Cubic PdSn2 from first principles

The starting structure is a calculated one from the Alexandria database (agm002179857).

We optimised the atoms and lattice with plane-wave r2SCAN in our DFT code, keeping the symmetry. For comparison we relaxed it with the hybrid HSE06 (our DFT code).

Computing times, on virtual CPUs of a shared AMD EPYC server
Method | k-points | One run
r2SCAN (our DFT code) | 10×10×10 | 16 s on 1 CPU
rSCAN (GPAW) | 10×10×10 | not given
HSE06 (our DFT code) | 8×8×8 | 40 s on 4 CPUs
M06-SX (VASP) | 8×8×8 | not given
PBEsol+DMFT (w2dynamics) | 16×16×16 | not given
One run is the wall time to compute the 3-atom cell from scratch, at fixed geometry with those k-points, plus any analysis of its bands, orbitals and charges, which differs between methods. M06-SX (VASP) takes its exact exchange from every second k-point along each axis. DMFT's k-points and times are for primitive cells, which can have fewer atoms, and one run covers its bands and all the iterations of its loop.

The plasma energy is the unscreened one, from the bands' slopes on the Fermi surface, which was sampled on a fine grid of its own, and not on the k-mesh. It is not the plasmon's energy, which is shifted by transitions between bands. Among metals that have been measured, Drude fits to optical data mostly come within 10% of such values for simple and noble metals. They are up to about 40% lower for transition metals and their compounds, and lower still for strongly correlated ones. The resistivity is only the part that phonons cause in a perfect, ordered crystal, by the Boltzmann equation with harmonic phonons and no thermal expansion. ABINIT's is scaled to our DFT code's PBEsol plasma energy. In tests, half of 74 compounds measured 1.1 to 2 times r2SCAN's value, or 1.2 to 2.1 times PBEsol's, in part from their defects. A quarter measured more, carbides often several times as much, and a few about a third less than was computed. HSE06 tends to make a metal's bands too wide and its moments too large, so a GGA is often nearer to measurement.

Cubic, Fm-3m (No. 225), with a = 6.481 Å
Pd 4a (0, 0, 0)
Sn 8c (1/4, 1/4, 1/4)

Formation energy (eV/atom): r2SCAN gives −0.345, HSE06 gives −0.453
Volume per atom (Å³): r2SCAN gives 22.68, HSE06 gives 22.50
Resistivity from phonons at 300 K (mean over directions), in μΩ cm: r2SCAN gives 12.0
Drude plasma energy (mean over directions), in eV: r2SCAN gives 6.68

It has no band gap in r2SCAN, and the states at the Fermi level are mainly Sn p, Sn s and Pd d. It has none in HSE06 or M06-SX either. VdW-DF2 in the program VASP disagrees on the volume per atom, giving 26.44 Å³. Dynamical mean-field theory (PBEsol+DMFT in w2dynamics; U = 5.1 eV and J = 0.7 eV on Pd d) describes the paramagnet at 600 K. Such results depend on U and J. The paramagnet is a Fermi liquid. It has a mass enhancement of 1.0 and no large unscreened d moment.

A sample of this composition has been made, with a cell that fits I41/acd (Sharma and Awana, 2022).

At 0 K, r2SCAN finds no imaginary vibration in a supercell of 81 atoms.